Relaxed structures: In5C3N

In In5C3N, every N atom was replaced by P or As. Each began in the structure of In5C3N, and the atoms and the lattice relaxed within its symmetry.

In5C3N (P63mc), relaxed in SOGGA11 (VASP):
{"group": "P6_3mc", "cell": {"a": 3.729, "c": 25.413}, "sites": [["C", "2a", 0, 0, 0.0978], ["C", "2a", 0, 0, 0.3421], ["C", "2b", "1/3", "2/3", 0.9777], ["In", "2a", 0, 0, 0.1877], ["In", "2a", 0, 0, 0.495], ["In", "2b", "1/3", "2/3", 0.0879], ["In", "2b", "1/3", "2/3", 0.2983], ["In", "2b", "1/3", "2/3", 0.8915], ["N", "2b", "1/3", "2/3", 0.2141]]}

In5C3P (P63mc), relaxed in PBEsol (VASP):
{"group": "P6_3mc", "cell": {"a": 3.802, "c": 26.514}, "sites": [["C", "2a", 0, 0, 0.0897], ["C", "2a", 0, 0, 0.3521], ["C", "2b", "1/3", "2/3", 0.9793], ["In", "2a", 0, 0, 0.174], ["In", "2a", 0, 0, 0.4923], ["In", "2b", "1/3", "2/3", 0.0792], ["In", "2b", "1/3", "2/3", 0.3117], ["In", "2b", "1/3", "2/3", 0.8966], ["P", "2b", "1/3", "2/3", 0.2172]]}

In5C3As (P63mc), relaxed in PBEsol (VASP):
{"group": "P6_3mc", "cell": {"a": 3.815, "c": 27.021}, "sites": [["As", "2b", "1/3", "2/3", 0.2184], ["C", "2a", 0, 0, 0.0877], ["C", "2a", 0, 0, 0.3545], ["C", "2b", "1/3", "2/3", 0.9797], ["In", "2a", 0, 0, 0.1698], ["In", "2a", 0, 0, 0.4916], ["In", "2b", "1/3", "2/3", 0.0768], ["In", "2b", "1/3", "2/3", 0.3154], ["In", "2b", "1/3", "2/3", 0.8982]]}

In5C3As (P63mc), relaxed in SOGGA11 (VASP):
{"group": "P6_3mc", "cell": {"a": 3.854, "c": 27.296}, "sites": [["As", "2b", "1/3", "2/3", 0.2182], ["C", "2a", 0, 0, 0.0872], ["C", "2a", 0, 0, 0.3552], ["C", "2b", "1/3", "2/3", 0.9802], ["In", "2a", 0, 0, 0.1694], ["In", "2a", 0, 0, 0.4923], ["In", "2b", "1/3", "2/3", 0.0764], ["In", "2b", "1/3", "2/3", 0.3143], ["In", "2b", "1/3", "2/3", 0.8988]]}
